Tetragonal Hf2Al from first principles

Hf2Al was derived from Nb2In (I4/mmm) by replacing In by Al, then replacing Nb by Hf.

How was it computed?
Our DFT code relaxed the cell in r2SCAN, with our DFT code's soft PAW datasets, plane waves to 500 eV, Gaussian smearing of 0.1 eV. A copy was also relaxed with the hybrid HSE06 (our DFT code) and PBEsol (our DFT code).

Computing times, on virtual CPUs of a shared Intel Xeon server
Method | k-points | One run
r2SCAN (our DFT code) | 12×12×12 | 64 s on 1 CPU
r2SCAN (VASP) | 12×12×12 | not given
PBEsol (our DFT code) | 12×12×12 | 58 s on 1 CPU
rSCAN (VASP) | 12×12×12 | not given
OFR2 (VASP) | 12×12×12 | not given
HSE06 (our DFT code) | 10×10×10 | 36 s on 6 CPUs
RPA@r2SCAN (VASP) | n/a | not given
One run is the wall time to compute the 3-atom cell from scratch, at fixed geometry with those k-points, plus any analysis of its bands, orbitals and charges, which differs between methods. The RPA's time for a cell covers about twenty starts of its program, on the primitive cell and several k-meshes, which count as one run.

The cell's proportions changed by 29% as it relaxed. HSE06 tends to make a metal's bands too wide and its moments too large, so a GGA is often nearer to measurement. The density of states is a broadened average over interpolated bands, and can be 20% or more from the value at the Fermi level itself.

Where are the atoms?
The crystal is tetragonal (I4/mmm). Its primitive cell in fractional coordinates:
a, b, c = 3.353, 3.353, 5.86 Å; α, β, γ = 106.62°, 73.38°, 90°
Hf 0.3393 0.6607 0.3213
Hf 0.6607 0.3393 0.6787
Al 0 0 0

What does the calculation predict?
Formation energy (eV/atom): r2SCAN gives −0.285, HSE06 gives −0.299, PBEsol gives −0.248
Volume per atom (Å³): r2SCAN gives 20.09, HSE06 gives 20.29, PBEsol gives 19.69
Bulk modulus (GPa): r2SCAN gives 119, HSE06 gives 118, PBEsol gives 117
Density of states at E_F (states/eV per atom): r2SCAN gives 0.36, HSE06 gives 0.31, PBEsol gives 0.45
Shear modulus (GPa): r2SCAN gives 53, PBEsol gives 46
Debye temperature from elasticity (K): r2SCAN gives 274, PBEsol gives 255

It has no band gap in r2SCAN, and the states at the Fermi level are mainly Hf d. It has none in HSE06 either.

What has been measured?
A sample of this composition has been made, with a cell that fits I4/mcm (quoted by Maryskevych et al., 2023).

What is known of its stability?
At 0 K, PBEsol finds no imaginary vibration at the zone centre. The RPA's numerical error is about 5 meV per atom in a crystal with a clear gap and 15 in one without, or at times three times that, so it doesn't resolve smaller differences. In RPA@r2SCAN (VASP), at the r2SCAN geometry, this crystal's formation energy from the elements is −0.253 eV/atom.